Relaxed structures: Mn3Sn

Shear strain was applied to Mn3Sn between [0001] and [1-100]. The strain is the decrease of the right angle between them, in hundredths of a radian. Only the atoms relaxed in the strained cells.

Mn3Sn (P63/mmc), +1.2% shear strain between [0001] and [1-100], spin-polarized, relaxed in PBEsol:
{"group": "C2/m", "cell": {"a": 9.295, "b": 5.366, "c": 4.249, "beta": 90.69}, "sites": [["Mn", "4i", 0.1507, 0, 0.2491], ["Mn", "8j", 0.0755, 0.2266, 0.7495], ["Sn", "4i", 0.1667, 0.5, 0.25]]}

Mn3Sn (P63/mmc), +1.2% shear strain between [0001] and [1-100], spin-polarized, relaxed in r2SCAN (doubtful):
{"group": "C2/m", "cell": {"a": 9.965, "b": 5.753, "c": 4.604, "beta": 90.69}, "sites": [["Mn", "4i", 0.1633, 0, 0.2491], ["Mn", "8j", 0.0817, 0.245, 0.7495], ["Sn", "4i", 0.1666, 0.5, 0.25]]}

Mn3Sn (P63/mmc), +2.4% shear strain between [0001] and [1-100], spin-polarized, relaxed in PBEsol:
{"group": "C2/m", "cell": {"a": 9.295, "b": 5.366, "c": 4.249, "beta": 91.38}, "sites": [["Mn", "4i", 0.15, 0, 0.2479], ["Mn", "8j", 0.0757, 0.2271, 0.749], ["Sn", "4i", 0.1668, 0.5, 0.2501]]}

Mn3Sn (P63/mmc), +2.4% shear strain between [0001] and [1-100], spin-polarized, relaxed in r2SCAN (doubtful):
{"group": "C2/m", "cell": {"a": 9.966, "b": 5.753, "c": 4.604, "beta": 91.38}, "sites": [["Mn", "4i", 0.1631, 0, 0.2489], ["Mn", "8j", 0.0818, 0.245, 0.7493], ["Sn", "4i", 0.1666, 0.5, 0.2499]]}

Mn3Sn (P63/mmc), +3.6% shear strain between [0001] and [1-100], spin-polarized, relaxed in PBEsol:
{"group": "C2/m", "cell": {"a": 9.296, "b": 5.366, "c": 4.249, "beta": 92.06}, "sites": [["Mn", "4i", 0.1483, 0, 0.2462], ["Mn", "8j", 0.0762, 0.2285, 0.7483], ["Sn", "4i", 0.1673, 0.5, 0.2505]]}

Mn3Sn (P63/mmc), +3.6% shear strain between [0001] and [1-100], spin-polarized, relaxed in r2SCAN (doubtful):
{"group": "C2/m", "cell": {"a": 9.967, "b": 5.753, "c": 4.604, "beta": 92.06}, "sites": [["Mn", "4i", 0.1629, 0, 0.2472], ["Mn", "8j", 0.0819, 0.245, 0.7486], ["Sn", "4i", 0.1665, 0.5, 0.2501]]}
